Relaxed structures: V3Se4

A uniaxial stress strained V3Se4 along [001]. Positive strain is tensile. The atoms and the rest of the lattice relaxed, so that the only stress is the imposed one.

V3Se4 (P-1), -1.5% uniaxial strain along [001], spin-polarized, relaxed in PBEsol:
{"group": "P-1", "cell": {"a": 3.327, "b": 5.977, "c": 6.769, "alpha": 65.83, "beta": 75.82, "gamma": 89.94}, "sites": [["Se", "2i", 0.1063, 0.4525, 0.788], ["Se", "2i", 0.3589, 0.0241, 0.2816], ["V", "1a", 0, 0, 0], ["V", "2i", 0.2567, 0.3204, 0.4884]]}

V3Se4 (P-1), -0.75% uniaxial strain along [001], spin-polarized, relaxed in PBEsol:
{"group": "P-1", "cell": {"a": 3.324, "b": 6.022, "c": 6.762, "alpha": 65.58, "beta": 75.81, "gamma": 89.94}, "sites": [["Se", "2i", 0.1061, 0.4511, 0.7885], ["Se", "2i", 0.3587, 0.024, 0.2819], ["V", "1a", 0, 0, 0], ["V", "2i", 0.2567, 0.3207, 0.4884]]}

V3Se4 (P-1), +0.75% uniaxial strain along [001], spin-polarized, relaxed in PBEsol:
{"group": "P-1", "cell": {"a": 3.318, "b": 6.113, "c": 6.751, "alpha": 65.06, "beta": 75.81, "gamma": 89.93}, "sites": [["Se", "2i", 0.1056, 0.4484, 0.7895], ["Se", "2i", 0.3585, 0.0236, 0.2825], ["V", "1a", 0, 0, 0], ["V", "2i", 0.2565, 0.3211, 0.4885]]}

V3Se4 (P-1), +1.5% uniaxial strain along [001], spin-polarized, relaxed in PBEsol:
{"group": "P-1", "cell": {"a": 3.315, "b": 6.159, "c": 6.748, "alpha": 64.79, "beta": 75.8, "gamma": 89.94}, "sites": [["Se", "2i", 0.1053, 0.4472, 0.7899], ["Se", "2i", 0.3584, 0.0233, 0.2827], ["V", "1a", 0, 0, 0], ["V", "2i", 0.2564, 0.3213, 0.4886]]}

V3Se4 (P-1), +1.5% uniaxial strain along [001], other dimensions held, spin-polarized, relaxed in PBEsol:
{"group": "P-1", "cell": {"a": 3.321, "b": 6.159, "c": 6.773, "alpha": 65.0, "beta": 75.84, "gamma": 89.94}, "sites": [["Se", "2i", 0.1057, 0.4475, 0.7889], ["Se", "2i", 0.3583, 0.0225, 0.2829], ["V", "1a", 0, 0, 0], ["V", "2i", 0.2566, 0.3215, 0.4885]]}
